Computed properties of InB2N2P (Cm)

This crystal was built from AlB2N2P (Cm; itself made from BN by substitution) by replacing Al by In.

Method
Structure relaxed by rVV10 in the program Quantum ESPRESSO. Also run on that structure: the hybrid HSEsol (VASP) and mBJ (VASP). Relaxed separately: LDA (our DFT code).

Computing times, on virtual CPUs of a shared Intel Xeon (Granite Rapids) server
Method | k-points | One run
rVV10 (Quantum ESPRESSO) | 6×6×6 | 1.9 min on 2 CPUs
LDA (our DFT code) | 6×6×6 | not given
mBJ (VASP) | 6×6×6 | not given
HSEsol (VASP) | 4×4×3 | not given
One run is the wall time to compute the 6-atom cell from scratch, at fixed geometry with those k-points, plus any analysis of its bands, orbitals and charges, which differs between methods.

A machine-learned potential finds that this structure, once disturbed, distorts and gains at least 49 meV per atom. The formation energy's elemental references include orthorhombic P. In rVV10, the conduction edge lies off the points of symmetry and was only roughly located, which at times puts the electron mass 10% or more off. In rVV10, the valence edge lies off the points of symmetry and was only roughly located, which at times puts the hole mass 10% or more off. The geometry comes from the rVV10 functional, which tends to make lattice constants too large, by up to about 3%.

Properties
Property | rVV10 | HSEsol | mBJ | LDA
Band gap (eV) | 0.47 | 1.28 | 1.26 | 0.65
Formation energy (eV/atom) | −0.214 | n/a | n/a | −0.297
Volume per atom (Å³) | 14.79 | n/a | n/a | 13.85
Harmonic-mean electron mass (m_e) | 0.381 | n/a | 0.446 | n/a
Harmonic-mean hole mass (m_e) | 1.09 | n/a | 1.31 | 1.03
Highest TO phonon at Γ (cm⁻¹) | n/a | n/a | n/a | 1224

In rVV10 the gap is indirect; the valence edge is mainly P p and N p.

Stability
At 0 K, rVV10 in our DFT code finds it unstable, with imaginary vibration at the zone centre (down to 85i cm⁻¹).

Structure
The crystal is monoclinic (Cm). Its primitive cell in extended XYZ format, in Å:
6
Lattice="2.7412 -3.5772 0.1073 2.7412 3.5772 0.1073 -2.5554 0 4.4256" pbc="T T T"
B 0.287 0 3.226
B 2.538 0 1.589
N 1.662 0 2.78
N 2.249 0 0.16
In -2.411 0 4.176
P 4.455 0 1.988

In has 2 N at 2.14 and 1 P at 2.34 Å; B has 2 N at 1.45 to 1.48 and 1 P at 1.96 Å.